Relaxed structures: CsI

In CsI, every Cs atom was replaced by K or Rb. Each began in the structure of CsI, and the atoms and the lattice relaxed within its symmetry.

CsI (Pm-3m), relaxed in r2SCAN (VASP):
{"group": "Pm-3m", "cell": {"a": 4.614}, "sites": [["Cs", "1a", 0, 0, 0], ["I", "1b", 0.5, 0.5, 0.5]]}

CsI (Pm-3m), relaxed in LDA (GPAW):
{"group": "Pm-3m", "cell": {"a": 4.407}, "sites": [["Cs", "1a", 0, 0, 0], ["I", "1b", 0.5, 0.5, 0.5]]}

CsI (Pm-3m), relaxed in SCAN (GPAW):
{"group": "Pm-3m", "cell": {"a": 4.593}, "sites": [["Cs", "1a", 0, 0, 0], ["I", "1b", 0.5, 0.5, 0.5]]}

KI (Pm-3m), relaxed in r2SCAN (VASP):
{"group": "Pm-3m", "cell": {"a": 4.294}, "sites": [["I", "1b", 0.5, 0.5, 0.5], ["K", "1a", 0, 0, 0]]}

KI (Pm-3m), relaxed in LDA (GPAW):
{"group": "Pm-3m", "cell": {"a": 4.114}, "sites": [["I", "1b", 0.5, 0.5, 0.5], ["K", "1a", 0, 0, 0]]}

KI (Pm-3m), relaxed in SCAN (GPAW):
{"group": "Pm-3m", "cell": {"a": 4.264}, "sites": [["I", "1b", 0.5, 0.5, 0.5], ["K", "1a", 0, 0, 0]]}

RbI (Pm-3m), relaxed in r2SCAN (VASP):
{"group": "Pm-3m", "cell": {"a": 4.433}, "sites": [["I", "1b", 0.5, 0.5, 0.5], ["Rb", "1a", 0, 0, 0]]}

RbI (Pm-3m), relaxed in LDA (GPAW):
{"group": "Pm-3m", "cell": {"a": 4.249}, "sites": [["I", "1b", 0.5, 0.5, 0.5], ["Rb", "1a", 0, 0, 0]]}

RbI (Pm-3m), relaxed in SCAN (GPAW):
{"group": "Pm-3m", "cell": {"a": 4.416}, "sites": [["I", "1b", 0.5, 0.5, 0.5], ["Rb", "1a", 0, 0, 0]]}

RbI (Pm-3m), held on the lattice of CsI, relaxed in r2SCAN (VASP):
{"group": "Pm-3m", "cell": {"a": 4.614}, "sites": [["I", "1b", 0.5, 0.5, 0.5], ["Rb", "1a", 0, 0, 0]]}

RbI (Pm-3m), held on the lattice of CsI, relaxed in PBEsol (VASP):
{"group": "Pm-3m", "cell": {"a": 4.513}, "sites": [["I", "1b", 0.5, 0.5, 0.5], ["Rb", "1a", 0, 0, 0]]}

RbI (Pm-3m), held on the lattice of CsI, relaxed in LDA (GPAW):
{"group": "Pm-3m", "cell": {"a": 4.408}, "sites": [["I", "1b", 0.5, 0.5, 0.5], ["Rb", "1a", 0, 0, 0]]}

RbI (Pm-3m), held on the lattice of CsI, relaxed in SCAN (GPAW):
{"group": "Pm-3m", "cell": {"a": 4.593}, "sites": [["I", "1b", 0.5, 0.5, 0.5], ["Rb", "1a", 0, 0, 0]]}
